Cd3HgSb4As2P2 (Cm)

This crystal was built from HgSbAs (R3m) by replacing 75% of the Hg by Cd in an ordered pattern, then replacing 50% of the As by P in an ordered pattern.

Structure relaxed by r2SCAN in our DFT code. Relaxed separately: PBEsol (our DFT code) and the machine-learned potential MACE-MPA-0.

Computing times, on virtual CPUs of a shared AMD EPYC server
Method | k-points | One run
r2SCAN (our DFT code) | 5×5×5 | 3.2 min on 1 CPU
PBEsol (our DFT code) | 5×5×5 | 2.2 min on 1 CPU
rSCAN (VASP) | 5×5×5 | not given
HSE06 (our DFT code) | 5×5×5 | 1.8 min on 8 CPUs
MACE-MPA-0 | n/a | under 1 s on 1 CPU
One run is the wall time to compute the 12-atom cell from scratch, at fixed geometry with those k-points, plus any analysis of its bands, orbitals and charges, which differs between methods.

The formation energy's elemental references include orthorhombic P. The density of states is a broadened average over interpolated bands, and can be 20% or more from the value at the Fermi level itself. The k-mesh alone can make changes of about 3% in the density of states, so its trend here is hardly resolved.

The crystal is monoclinic (Cm). Its primitive cell in POSCAR format:
Cd3HgSb4As2P2
1.0
0.0597 -4.4107 5.7592
-3.8974 -2.2502 -5.8341
3.7899 -2.257 -5.7592
P As Sb Hg Cd
2 2 4 1 3
Direct
0.7851 0.2185 0.2149
0.2878 0.2213 0.7122
0.7736 0.7203 0.7217
0.2783 0.7203 0.2264
0.0419 0.4664 0.9581
0.0437 0.9693 0.4616
0.5407 0.4644 0.4593
0.5384 0.9693 0.9563
0.0064 0.0025 0.9936
0.9995 0.4696 0.5011
0.5121 0.0022 0.4879
0.4989 0.4696 0.0005

At 0 K, r2SCAN finds no imaginary vibration at the zone centre. In r2SCAN it is unstable against its elements.

Property | r2SCAN | PBEsol | MACE-MPA-0
Formation energy (eV/atom) | 0.137 | 0.116 | 0.112
Volume per atom (Å³) | 24.69 | 23.55 | 26.77
Bulk modulus (GPa) | n/a | 43 | 20
Density of states within 0.4 eV of E_F (states/eV per atom) | 0.37 | 0.38 | n/a
Shear modulus (GPa) | n/a | 15 | 6

It has no band gap in r2SCAN. It has none in HSE06 either. The hybrid HISS in our DFT code has no result, as its relaxation didn't settle in 14 steps.